Relaxed structures: Ni2SiO4

One point defect at a time was put into Ni2SiO4: O vacancy; Si vacancy; Si-on-Ni antisite. The perfect cell has 28 atoms. Its lattice was held, and the atoms relaxed.

Ni2SiO4 (Fd-3m), spin-polarized, relaxed in PBE (VASP):
{"group": "Fd-3m", "origin": 2, "cell": {"a": 8.124}, "sites": [["Ni", "16d", 0, 0, 0.5], ["O", "32e", 0.0061, 0.0061, 0.2439], ["Si", "8a", 0.125, 0.125, 0.125]]}

A neutral O vacancy in Ni2SiO4 (Fd-3m), 28-atom cell, spin-polarized, relaxed in PBE (VASP):
27
Lattice="0 4.0618 -4.0618 0 4.0618 4.0618 8.1236 0 0" pbc="T T T"
Si 8.114 4.05 -4.05
O 0.97 3.092 -3.092
Ni 3.148 3.081 -3.081
Ni 5.041 4.998 -3.064
O 7.122 5.001 -3.089
Si 6.084 2.032 -2.032
O 5.108 1.057 -1.057
O 7.059 2.994 -1.054
O 1.068 5.131 -1.069
O 0.948 0.96 -0.96
Ni 3.033 1.032 -1.032
Ni 1.03 3.052 -1.026
O 3.13 3.112 -0.998
O 5.035 5.04 -0.978
Ni 7.104 5.074 -1.012
Ni 5.041 7.126 -0.936
O 7.122 7.151 -0.94
Si 4.088 4.058 0.003
O 2.993 1.075 1.049
Ni 7.092 3.031 1.031
O 5.032 3.087 0.975
Ni 1.03 5.088 1.01
O 3.13 5.06 0.95
O 1.065 3.001 1.06
O 7.059 5.116 1.067
Si 2.029 2.036 2.026
O 2.993 3.013 2.987

A neutral Si vacancy in Ni2SiO4 (Fd-3m), 28-atom cell, spin-polarized, relaxed in PBE (VASP):
{"group": "P-4m2", "cell": {"a": 5.744, "c": 8.124}, "sites": [["Ni", "4j", 0, 0.2505, 0.6235], ["Ni", "4k", 0.2458, 0.5, 0.8683], ["O", "4j", 0, 0.2613, 0.361], ["O", "4j", 0, 0.2915, 0.8559], ["O", "4k", 0.247, 0.5, 0.1284], ["O", "4k", 0.2605, 0.5, 0.6129], ["Si", "1c", 0.5, 0.5, 0.5], ["Si", "2g", 0, 0.5, 0.2437]]}

A neutral Si-on-Ni antisite in Ni2SiO4 (Fd-3m), 28-atom cell, spin-polarized, relaxed in PBE (VASP):
28
Lattice="0 4.0618 -4.0618 0 4.0618 4.0618 8.1236 0 0" pbc="T T T"
O 1.002 3.096 -3.095
Ni 3.04 3.045 -3.043
O 5.078 2.995 -2.994
Ni 5.136 5.024 -2.951
Si 5.993 2.014 -2.013
O 4.897 1.058 -1.055
Ni 0.945 3.139 -1.066
O 1.377 5.161 -1.098
O 1.183 0.973 -0.971
Si 3.041 1.015 -1.011
O 6.932 2.967 -1.046
Ni 7.102 5.076 -1.013
Ni 5.135 7.014 -0.961
O 3.08 2.862 -0.934
O 4.703 4.991 -0.928
Si 0.088 0.015 -0.014
Si 3.978 3.968 0.096
O 3 1.092 0.836
O 7.271 0.982 0.939
Ni 0.945 5.129 0.925
O 4.962 3.036 1.028
Ni 7.102 3.045 1.018
O 1.118 3.055 1.009
O 6.933 5.109 1.096
O 3.08 4.997 1.201
Si 2.102 2.122 1.941
O 3.001 3.226 2.971
O 7.271 3.124 3.081
